Relaxed structures: WMoC2

Biaxial strain was applied to WMoC2 in the (0001) plane. Positive strain is tensile. Indices refer to the conventional cell of the ordered crystal (P63/mmc). The atoms and the rest of the lattice relaxed, so that the only stress is the imposed one.

WMoC2 (P63/mmc), relaxed in PBEsol (VASP):
{"group": "P6_3/mmc", "cell": {"a": 2.896, "c": 11.344}, "sites": [["C", "4f", "1/3", "2/3", 0.1269], ["Mo", "2b", 0, 0, 0.25], ["W", "2a", 0, 0, 0]]}

WMoC2 (P63/mmc), -1.5% biaxial strain in the (0001) plane, relaxed in PBEsol (VASP):
{"group": "P6_3/mmc", "cell": {"a": 2.853, "c": 11.421}, "sites": [["C", "4f", "1/3", "2/3", 0.127], ["Mo", "2b", 0, 0, 0.25], ["W", "2a", 0, 0, 0]]}

WMoC2 (P63/mmc), -0.75% biaxial strain in the (0001) plane, relaxed in PBEsol (VASP):
{"group": "P6_3/mmc", "cell": {"a": 2.875, "c": 11.382}, "sites": [["C", "4f", "1/3", "2/3", 0.1269], ["Mo", "2b", 0, 0, 0.25], ["W", "2a", 0, 0, 0]]}

WMoC2 (P63/mmc), +0.75% biaxial strain in the (0001) plane, relaxed in PBEsol (VASP):
{"group": "P6_3/mmc", "cell": {"a": 2.918, "c": 11.306}, "sites": [["C", "4f", "1/3", "2/3", 0.1268], ["Mo", "2b", 0, 0, 0.25], ["W", "2a", 0, 0, 0]]}

WMoC2 (P63/mmc), +1.5% biaxial strain in the (0001) plane, relaxed in PBEsol (VASP):
{"group": "P6_3/mmc", "cell": {"a": 2.94, "c": 11.269}, "sites": [["C", "4f", "1/3", "2/3", 0.1267], ["Mo", "2b", 0, 0, 0.25], ["W", "2a", 0, 0, 0]]}

WMoC2 (P63/mmc), +1.5% biaxial strain in the (0001) plane, other dimensions held, relaxed in PBEsol (VASP):
{"group": "P6_3/mmc", "cell": {"a": 2.94, "c": 11.344}, "sites": [["C", "4f", "1/3", "2/3", 0.1267], ["Mo", "2b", 0, 0, 0.25], ["W", "2a", 0, 0, 0]]}
